Relaxed structures: Sc4PdGa3

Films of Sc4PdGa3 with (110) faces were cut to different thicknesses. Each has the bulk's composition, and bare surfaces. The in-plane lattice was held at the bulk's, and all atoms relaxed.

The (110) surface of Sc4PdGa3 (P4/mmm), 4.7 Å film, relaxed in r2SCAN:
16
Lattice="13.2489 0 0 0 4.722 0 0 0 15.3401" pbc="T T F"
Sc 4.969 2.361 6.328
Sc 8.28 2.361 6.328
Ga 3.349 0 6.411
Ga 9.9 0 6.411
Ga 6.624 0 6.532
Sc 1.692 2.361 6.501
Sc 11.557 2.361 6.501
Pd 0 0 6.786
Pd 0 2.361 8.554
Sc 1.692 0 8.839
Sc 11.557 0 8.839
Ga 6.624 2.361 8.808
Ga 3.349 2.361 8.929
Ga 9.9 2.361 8.929
Sc 4.969 0 9.012
Sc 8.28 0 9.012

The (110) surface of Sc4PdGa3 (P4/mmm), 4.7 Å film, relaxed in PBEsol:
16
Lattice="13.1263 0 0 0 4.68 0 0 0 15.3401" pbc="T T F"
Sc 4.984 2.34 6.318
Sc 8.143 2.34 6.318
Ga 6.563 0 6.522
Sc 1.65 2.34 6.503
Sc 11.476 2.34 6.503
Ga 3.37 0 6.555
Ga 9.756 0 6.555
Pd 0 0 6.797
Pd 0 2.34 8.543
Sc 1.65 0 8.837
Sc 11.476 0 8.837
Ga 3.37 2.34 8.785
Ga 6.563 2.34 8.818
Ga 9.756 2.34 8.785
Sc 4.984 0 9.022
Sc 8.143 0 9.022

The (110) surface of Sc4PdGa3 (P4/mmm), 7.0 Å film, relaxed in r2SCAN:
24
Lattice="13.2489 0 0 0 4.722 0 0 0 17.6802" pbc="T T F"
Ga 6.624 0 6.312
Ga 3.32 0 6.376
Ga 9.929 0 6.376
Sc 4.983 2.361 6.433
Sc 8.266 2.361 6.433
Sc 1.63 2.361 6.473
Sc 11.619 2.361 6.473
Pd 0 0 6.735
Sc 1.601 0 8.84
Sc 4.974 0 8.84
Sc 8.275 0 8.84
Sc 11.648 0 8.84
Pd 0 2.361 8.84
Ga 3.287 2.361 8.84
Ga 6.624 2.361 8.84
Ga 9.962 2.361 8.84
Pd 0 0 10.945
Sc 1.63 2.361 11.208
Sc 4.983 2.361 11.247
Sc 8.266 2.361 11.247
Sc 11.619 2.361 11.208
Ga 3.32 0 11.304
Ga 9.929 0 11.304
Ga 6.624 0 11.368

The (110) surface of Sc4PdGa3 (P4/mmm), 7.0 Å film, relaxed in PBEsol:
24
Lattice="13.1263 0 0 0 4.68 0 0 0 17.6802" pbc="T T F"
Ga 3.276 0 6.396
Ga 6.563 0 6.396
Ga 9.85 0 6.396
Sc 1.595 2.34 6.475
Sc 4.912 2.34 6.481
Sc 8.214 2.34 6.481
Sc 11.531 2.34 6.475
Pd 0 0 6.736
Sc 1.584 0 8.84
Sc 4.91 0 8.84
Sc 8.216 0 8.84
Sc 11.542 0 8.84
Pd 0 2.34 8.84
Ga 3.224 2.34 8.84
Ga 6.563 2.34 8.84
Ga 9.902 2.34 8.84
Pd 0 0 10.944
Sc 1.595 2.34 11.206
Sc 4.912 2.34 11.199
Sc 8.214 2.34 11.199
Sc 11.531 2.34 11.206
Ga 3.276 0 11.284
Ga 6.563 0 11.284
Ga 9.85 0 11.284

The (110) surface of Sc4PdGa3 (P4/mmm), 9.4 Å film, relaxed in r2SCAN:
32
Lattice="13.2489 0 0 0 4.722 0 0 0 20.0203" pbc="T T F"
Ga 3.315 0 6.374
Ga 6.624 0 6.394
Ga 9.934 0 6.374
Sc 4.962 2.361 6.398
Sc 8.286 2.361 6.398
Sc 1.63 2.361 6.467
Sc 11.619 2.361 6.467
Pd 0 0 6.74
Sc 1.6 0 8.835
Sc 11.649 0 8.835
Pd 0 2.361 8.835
Ga 3.27 2.361 8.781
Ga 6.624 2.361 8.766
Ga 9.978 2.361 8.781
Sc 4.947 0 8.863
Sc 8.302 0 8.863
Pd 0 0 11.186
Ga 3.27 0 11.239
Ga 9.978 0 11.239
Sc 1.6 2.361 11.185
Sc 4.947 2.361 11.157
Sc 8.302 2.361 11.157
Sc 11.649 2.361 11.185
Ga 6.624 0 11.254
Pd 0 2.361 13.28
Sc 1.63 0 13.553
Sc 4.962 0 13.623
Sc 8.286 0 13.623
Sc 11.619 0 13.553
Ga 3.315 2.361 13.647
Ga 6.624 2.361 13.626
Ga 9.934 2.361 13.647

The (110) surface of Sc4PdGa3 (P4/mmm), 9.4 Å film, relaxed in PBEsol:
32
Lattice="13.1263 0 0 0 4.68 0 0 0 20.0203" pbc="T T F"
Ga 3.294 0 6.45
Ga 9.832 0 6.45
Sc 4.916 2.34 6.408
Sc 8.21 2.34 6.408
Ga 6.563 0 6.48
Sc 1.6 2.34 6.482
Sc 11.526 2.34 6.482
Pd 0 0 6.768
Ga 6.563 2.34 8.744
Pd 0 2.34 8.832
Ga 3.24 2.34 8.766
Ga 9.886 2.34 8.766
Sc 1.59 0 8.854
Sc 4.903 0 8.902
Sc 8.223 0 8.902
Sc 11.536 0 8.854
Sc 4.903 2.34 11.118
Sc 8.223 2.34 11.118
Pd 0 0 11.188
Sc 1.59 2.34 11.166
Sc 11.536 2.34 11.166
Ga 3.24 0 11.255
Ga 6.563 0 11.276
Ga 9.886 0 11.255
Pd 0 2.34 13.253
Sc 1.6 0 13.538
Sc 11.526 0 13.538
Ga 6.563 2.34 13.54
Sc 4.916 0 13.612
Sc 8.21 0 13.612
Ga 3.294 2.34 13.571
Ga 9.832 2.34 13.571

The (110) surface of Sc4PdGa3 (P4/mmm), 11.7 Å film, relaxed in r2SCAN:
40
Lattice="13.2489 0 0 0 4.722 0 0 0 22.3604" pbc="T T F"
Ga 3.309 0 6.339
Ga 6.624 0 6.308
Ga 9.94 0 6.339
Sc 4.969 2.361 6.392
Sc 8.28 2.361 6.392
Sc 1.64 2.361 6.467
Sc 11.609 2.361 6.467
Pd 0 0 6.743
Sc 1.605 0 8.835
Sc 4.958 0 8.82
Sc 8.291 0 8.82
Sc 11.644 0 8.835
Pd 0 2.361 8.823
Ga 3.285 2.361 8.802
Ga 6.624 2.361 8.777
Ga 9.964 2.361 8.802
Pd 0 0 11.18
Ga 3.287 0 11.18
Ga 6.624 0 11.18
Ga 9.962 0 11.18
Sc 1.613 2.361 11.18
Sc 4.954 2.361 11.18
Sc 8.295 2.361 11.18
Sc 11.636 2.361 11.18
Sc 1.605 0 13.525
Sc 4.958 0 13.54
Sc 8.291 0 13.54
Sc 11.644 0 13.525
Pd 0 2.361 13.537
Ga 3.285 2.361 13.559
Ga 6.624 2.361 13.583
Ga 9.964 2.361 13.559
Pd 0 0 15.618
Sc 1.64 2.361 15.894
Sc 11.609 2.361 15.894
Ga 3.309 0 16.022
Ga 9.94 0 16.022
Sc 4.969 2.361 15.969
Sc 8.28 2.361 15.969
Ga 6.624 0 16.052

The (110) surface of Sc4PdGa3 (P4/mmm), 11.7 Å film, relaxed in PBEsol:
40
Lattice="13.1263 0 0 0 4.68 0 0 0 22.3604" pbc="T T F"
Ga 3.282 0 6.413
Ga 6.563 0 6.394
Ga 9.844 0 6.413
Sc 4.921 2.34 6.432
Sc 8.206 2.34 6.432
Sc 1.611 2.34 6.495
Sc 11.515 2.34 6.495
Pd 0 0 6.772
Pd 0 2.34 8.838
Ga 3.251 2.34 8.809
Ga 6.563 2.34 8.791
Ga 9.875 2.34 8.809
Sc 1.59 0 8.856
Sc 4.91 0 8.855
Sc 8.216 0 8.855
Sc 11.536 0 8.856
Pd 0 0 11.18
Ga 3.253 0 11.18
Ga 6.563 0 11.18
Ga 9.874 0 11.18
Sc 1.603 2.34 11.18
Sc 4.906 2.34 11.18
Sc 8.22 2.34 11.18
Sc 11.523 2.34 11.18
Sc 1.59 0 13.504
Sc 4.91 0 13.505
Sc 8.216 0 13.505
Sc 11.536 0 13.504
Pd 0 2.34 13.522
Ga 3.251 2.34 13.551
Ga 6.563 2.34 13.569
Ga 9.875 2.34 13.551
Pd 0 0 15.589
Ga 3.282 0 15.947
Ga 9.844 0 15.947
Sc 1.611 2.34 15.865
Sc 4.921 2.34 15.928
Sc 8.206 2.34 15.928
Sc 11.515 2.34 15.865
Ga 6.563 0 15.966
